Trigonal MgCd3PdPtCu6 from first principles

MgCd3PdPtCu6 was derived from Mg2NiCu3 (R-3m) by replacing Ni by Pd, then making a 1 + 1 superlattice of Pd and Pt (0001) planes ({111} on the underlying cubic axes), then replacing 75% of the Mg by Cd in an ordered pattern.

We optimised the atoms and lattice with plane-wave r2SCAN in VASP, keeping the symmetry. For comparison we relaxed it with the machine-learned potential PET-OMat-S.

Computing times, on virtual CPUs of a shared Intel Xeon server
Method | k-points | One run
r2SCAN (VASP) | 7×7×7 | not given
r2SCAN (GPAW) | 7×7×7 | 13 min on 8 CPUs
PET-OMat-S | n/a | under 1 s on 1 CPU
One run is the wall time to compute the 12-atom cell from scratch, at fixed geometry with those k-points, plus any analysis of its bands, orbitals and charges, which differs between methods.

The density of states is a broadened average over interpolated bands, and can be 20% or more from the value at the Fermi level itself.

Property | Method and value
Formation energy (eV/atom) | r2SCAN gives −0.196, PET-OMat-S gives −0.187
Volume per atom (Å³) | r2SCAN gives 15.04, PET-OMat-S gives 15.43
Bulk modulus (GPa) | PET-OMat-S gives 109
Density of states within 0.4 eV of E_F (states/eV per atom) | r2SCAN gives 0.28

It has no band gap in r2SCAN.

At 0 K, PET-OMat-S finds no imaginary vibration in a supercell of 48 atoms. Its r2SCAN energy of mixing from Mg4PdPtCu6 and Cd4PdPtCu6 in the R-3m structure is −14 meV/atom.

Trigonal, R3m (No. 160, hexagonal axes), with a = 4.901 Å, c = 26.036 Å
Mg 3a (0, 0, 0.3140)
Cd 3a (0, 0, 0.8108), 3a (0, 0, 0.1900), 3a (0, 0, 0.6875)
Pt 3a (0, 0, 0.9994)
Pd 3a (0, 0, 0.4997)
Cu 9b (0.0010, 0.5005, 0.2505), 9b (0.1672, 0.3344, 0.0824)